Orthorhombic VW2NbO8 from first principles

The starting structure is that of NbO2 (P4_2/mnm), with 1/2 of the Nb replaced by W and 1/4 of the Nb replaced by V in one ordered arrangement.

r2SCAN: meta-GGA DFT (VASP), gave the structure

Computing times, on virtual CPUs of a shared server
Method | k-points | One run
r2SCAN (VASP) | 11×4×4 | not given
r2SCAN (GPAW) | 11×4×4 | 7.7 min on 8 CPUs
MS2 (VASP) | 11×4×4 | not given
One run is the wall time to compute the 12-atom cell from scratch, at fixed geometry with those k-points, plus any analysis of its bands, orbitals and charges, which differs between methods.

A machine-learned potential finds that this structure, once disturbed, distorts and gains at least 7 meV per atom. The properties listed below are for a state without spin. A further run found that under PBEsol a magnetic state lies lower, so the missing moment comes from the set-up and isn't that functional's prediction. The density of states is a broadened average over interpolated bands, and can be 20% or more from the value at the Fermi level itself.

The crystal is orthorhombic (Pmmm). Its primitive cell in JSON:
{"lattice_angstrom": [[2.7722, 0.0, 0.0], [0.0, 6.8484, 0.0], [0.0, 0.0, 6.9401]], "species": ["O", "O", "O", "O", "O", "O", "O", "O", "V", "Nb", "W", "W"], "fractional": [[0.0, 0.0, 0.2858], [0.5, 0.2806, 0.5], [0.0, 0.0, 0.7142], [0.5, 0.7194, 0.5], [0.0, 0.5, 0.7878], [0.5, 0.7888, 0.0], [0.0, 0.5, 0.2122], [0.5, 0.2112, 0.0], [0.0, 0.0, 0.0], [0.0, 0.5, 0.5], [0.5, 0.0, 0.5], [0.5, 0.5, 0.0]]}

Property | r2SCAN
Formation energy (eV/atom) | −2.338
Volume per atom (Å³) | 10.98
Density of states within 0.4 eV of E_F (states/eV per atom) | 0.52

It has no band gap in r2SCAN, and the states at the Fermi level are mainly V d and W d. The machine-learned potential MACE-MPA-0 has no result, as it relaxes the crystal to another structure.